Relaxed structures: TaSi2

Films of TaSi2 with (0001) faces were cut to different thicknesses. Each has the bulk's composition, and bare surfaces. The in-plane lattice was held at the bulk's, and all atoms relaxed.

TaSi2 (P6222), relaxed in LDA (GPAW):
{"group": "P6_222", "cell": {"a": 4.738, "c": 6.517}, "sites": [["Si", "6j", 0.1594, 0.3188, 0.5], ["Ta", "3d", 0, 0.5, "1/6"]]}

The (0001) surface of TaSi2 (P6222), 4.4 Å film, relaxed in LDA (GPAW):
6
Lattice="4.7381 0 0 -2.369 4.1033 0 0 0 15.1761" pbc="T T F"
Si -0.128 1.294 6.395
Si 2.497 2.809 6.395
Ta 2.369 0 6.743
Ta 1.185 2.052 8.433
Si 3.681 0.758 8.781
Si -1.312 3.346 8.781

The (0001) surface of TaSi2 (P6222), 6.5 Å film, relaxed in LDA (GPAW):
9
Lattice="4.7381 0 0 -2.369 4.1033 0 0 0 17.3522" pbc="T T F"
Si -0.016 1.397 6.432
Si 2.385 2.706 6.432
Ta 2.369 0 6.584
Si 3.62 0.645 8.676
Ta 1.185 2.052 8.676
Si -1.251 3.458 8.676
Ta -1.185 2.052 10.768
Si 1.218 0.684 10.92
Si 1.151 3.419 10.92

The (0001) surface of TaSi2 (P6222), 8.7 Å film, relaxed in LDA (GPAW):
12
Lattice="4.7381 0 0 -2.369 4.1033 0 0 0 19.5284" pbc="T T F"
Si -0.01 1.408 6.431
Si 2.379 2.696 6.431
Ta 2.369 0 6.569
Si 3.598 0.638 8.663
Ta 1.185 2.052 8.698
Si -1.229 3.465 8.663
Ta -1.185 2.052 10.83
Si 1.14 0.638 10.866
Si 1.229 3.465 10.866
Ta 2.369 0 12.959
Si 0.01 1.408 13.098
Si 2.359 2.696 13.098

The (0001) surface of TaSi2 (P6222), 10.9 Å film, relaxed in LDA (GPAW):
15
Lattice="4.7381 0 0 -2.369 4.1033 0 0 0 21.7045" pbc="T T F"
Si -0.002 1.403 6.418
Si 2.371 2.701 6.418
Ta 2.369 0 6.577
Si 3.612 0.645 8.66
Ta 1.185 2.052 8.681
Si -1.243 3.459 8.66
Si 1.145 0.661 10.852
Ta -1.185 2.052 10.852
Si 1.224 3.442 10.852
Ta 2.369 0 13.023
Si 0.005 1.298 13.045
Si 2.364 2.806 13.045
Ta 1.185 2.052 15.127
Si 3.524 0.703 15.287
Si -1.155 3.4 15.287
